Relaxed structures: ScTaFe

Films of ScTaFe with (110) faces were cut to different thicknesses. Each has the bulk's composition, and bare surfaces. Indices refer to the conventional cell of the ordered crystal (Fmmm). On the tetragonal axes of the simpler crystal in which Sc and Ta aren't told apart, (110) is of the type {112}. The in-plane lattice was held at the bulk's, and all atoms relaxed.

The (110) surface of ScTaFe (Fmmm), 4.5 Å film, relaxed in PBEsol (GPAW) (doubtful):
12
Lattice="4.9193 0 0 0 8.873 0 0 0 16.8642" pbc="T T F"
Sc 2.02 4.437 6.543
Ta 3.44 1.578 7.448
Fe 1.059 2.277 7.368
Fe 1.059 6.596 7.368
Ta 3.44 7.295 7.448
Sc 4.5 4.437 8.345
Sc 0.839 0 8.519
Ta 1.899 2.859 9.416
Ta 1.899 6.015 9.416
Fe 4.279 2.159 9.496
Fe 4.279 6.714 9.496
Sc 3.318 0 10.321

The (110) surface of ScTaFe (Fmmm), 6.8 Å film, relaxed in PBEsol (GPAW) (doubtful):
18
Lattice="4.9193 0 0 0 8.873 0 0 0 19.1231" pbc="T T F"
Sc 1.995 4.437 6.43
Fe 0.982 2.253 7.386
Fe 0.982 6.62 7.386
Ta 3.345 1.567 7.465
Ta 3.345 7.306 7.465
Sc 4.532 4.437 8.112
Sc 0.739 0 8.648
Fe 4.379 2.197 9.562
Ta 1.919 2.913 9.562
Ta 1.919 5.96 9.562
Fe 4.379 6.676 9.562
Sc 3.099 0 10.475
Sc 4.226 4.437 11.011
Ta 0.494 1.567 11.658
Fe 2.857 2.253 11.737
Fe 2.857 6.62 11.737
Ta 0.494 7.306 11.658
Sc 1.844 4.437 12.693

The (110) surface of ScTaFe (Fmmm), 9.0 Å film, relaxed in PBEsol (GPAW) (doubtful):
24
Lattice="4.9193 0 0 0 8.873 0 0 0 21.3821" pbc="T T F"
Sc 1.994 4.437 6.416
Ta 3.361 1.62 7.445
Fe 0.986 2.285 7.39
Fe 0.986 6.588 7.39
Ta 3.361 7.254 7.445
Sc 4.498 4.437 8.173
Sc 0.735 0 8.521
Ta 1.867 2.899 9.545
Ta 1.867 5.974 9.545
Fe 4.321 2.191 9.567
Fe 4.321 6.682 9.567
Sc 3.132 0 10.27
Sc 4.126 4.437 11.112
Ta 0.472 1.538 11.837
Fe 2.937 2.245 11.815
Fe 2.937 6.628 11.815
Ta 0.472 7.335 11.837
Sc 1.603 4.437 12.862
Sc 2.76 0 13.21
Ta 3.897 2.817 13.937
Ta 3.897 6.056 13.937
Fe 1.353 2.151 13.992
Fe 1.353 6.722 13.992
Sc 0.345 0 14.966
